Relaxed structures: SiCl3

Biaxial strain was applied to SiCl3 in the (0001) plane. Positive strain is tensile. The atoms and the rest of the lattice relaxed, so that the only stress is the imposed one.

SiCl3 (R-3), relaxed in optB88-vdW (SIESTA):
{"group": "R-3", "cell": {"a": 6.118, "c": 20.27}, "sites": [["Cl", "18f", 0.0041, 0.3242, 0.0901], ["Si", "6c", 0, 0, 0.0575]]}

SiCl3 (R-3), -0.8% biaxial strain in the (0001) plane, relaxed in HSE06+D3 (VASP):
{"group": "R-3", "cell": {"a": 6.363, "c": 21.278}, "sites": [["Cl", "18f", 0.0049, 0.7019, 0.0864], ["Si", "6c", 0, 0, 0.0548]]}

SiCl3 (R-3), -0.8% biaxial strain in the (0001) plane, relaxed in rev-vdW-DF2 (VASP):
{"group": "R-3", "cell": {"a": 6.137, "c": 20.579}, "sites": [["Cl", "18f", 0.0039, 0.6867, 0.0891], ["Si", "6c", 0, 0, 0.0566]]}

SiCl3 (R-3), -0.8% biaxial strain in the (0001) plane, relaxed in r2SCAN+D3(BJ) (VASP):
{"group": "R-3", "cell": {"a": 6.135, "c": 20.529}, "sites": [["Cl", "18f", 0.0041, 0.6894, 0.0888], ["Si", "6c", 0, 0, 0.0565]]}

SiCl3 (R-3), -0.8% biaxial strain in the (0001) plane, relaxed in optB88-vdW (SIESTA):
{"group": "R-3", "cell": {"a": 6.068, "c": 20.319}, "sites": [["Cl", "18f", 0.0034, 0.6772, 0.09], ["Si", "6c", 0, 0, 0.0574]]}

SiCl3 (R-3), -1.6% biaxial strain in the (0001) plane, relaxed in HSE06+D3 (VASP):
{"group": "R-3", "cell": {"a": 6.312, "c": 21.321}, "sites": [["Cl", "18f", 0.0042, 0.305, 0.0862], ["Si", "6c", 0, 0, 0.0547]]}

SiCl3 (R-3), -1.6% biaxial strain in the (0001) plane, relaxed in rev-vdW-DF2 (VASP):
{"group": "R-3", "cell": {"a": 6.088, "c": 20.609}, "sites": [["Cl", "18f", 0.0031, 0.684, 0.089], ["Si", "6c", 0, 0, 0.0565]]}

SiCl3 (R-3), -1.6% biaxial strain in the (0001) plane, relaxed in r2SCAN+D3(BJ) (VASP):
{"group": "R-3", "cell": {"a": 6.085, "c": 20.566}, "sites": [["Cl", "18f", 0.0034, 0.6867, 0.0887], ["Si", "6c", 0, 0, 0.0564]]}

SiCl3 (R-3), -1.6% biaxial strain in the (0001) plane, relaxed in optB88-vdW (SIESTA):
{"group": "R-3", "cell": {"a": 6.019, "c": 20.368}, "sites": [["Cl", "18f", 0.0027, 0.6747, 0.09], ["Si", "6c", 0, 0, 0.0573]]}

SiCl3 (R-3), -2.4% biaxial strain in the (0001) plane, relaxed in HSE06+D3 (VASP):
{"group": "R-3", "cell": {"a": 6.26, "c": 21.357}, "sites": [["Cl", "18f", 0.0035, 0.307, 0.0861], ["Si", "6c", 0, 0, 0.0546]]}

SiCl3 (R-3), -2.4% biaxial strain in the (0001) plane, relaxed in rev-vdW-DF2 (VASP):
{"group": "R-3", "cell": {"a": 6.038, "c": 20.64}, "sites": [["Cl", "18f", 0.0025, 0.6814, 0.089], ["Si", "6c", 0, 0, 0.0564]]}

SiCl3 (R-3), -2.4% biaxial strain in the (0001) plane, relaxed in r2SCAN+D3(BJ) (VASP):
{"group": "R-3", "cell": {"a": 6.036, "c": 20.601}, "sites": [["Cl", "18f", 0.0027, 0.684, 0.0886], ["Si", "6c", 0, 0, 0.0563]]}

SiCl3 (R-3), -2.4% biaxial strain in the (0001) plane, relaxed in optB88-vdW (SIESTA):
{"group": "R-3", "cell": {"a": 5.97, "c": 20.413}, "sites": [["Cl", "18f", 0.0024, 0.6723, 0.0899], ["Si", "6c", 0, 0, 0.0571]]}

SiCl3 (R-3), -2.4% biaxial strain in the (0001) plane, other dimensions held, relaxed in HSE06+D3 (VASP):
{"group": "R-3", "cell": {"a": 6.26, "c": 21.255}, "sites": [["Cl", "18f", 0.0037, 0.3072, 0.0864], ["Si", "6c", 0, 0, 0.0548]]}

SiCl3 (R-3), -2.4% biaxial strain in the (0001) plane, other dimensions held, relaxed in rev-vdW-DF2 (VASP):
{"group": "R-3", "cell": {"a": 6.038, "c": 20.546}, "sites": [["Cl", "18f", 0.0027, 0.6813, 0.0892], ["Si", "6c", 0, 0, 0.0566]]}

SiCl3 (R-3), -2.4% biaxial strain in the (0001) plane, other dimensions held, relaxed in r2SCAN+D3(BJ) (VASP):
{"group": "R-3", "cell": {"a": 6.036, "c": 20.493}, "sites": [["Cl", "18f", 0.0029, 0.684, 0.0889], ["Si", "6c", 0, 0, 0.0565]]}

SiCl3 (R-3), -2.4% biaxial strain in the (0001) plane, other dimensions held, relaxed in optB88-vdW (SIESTA):
{"group": "R-3", "cell": {"a": 5.97, "c": 20.267}, "sites": [["Cl", "18f", 0.0024, 0.672, 0.0902], ["Si", "6c", 0, 0, 0.0575]]}
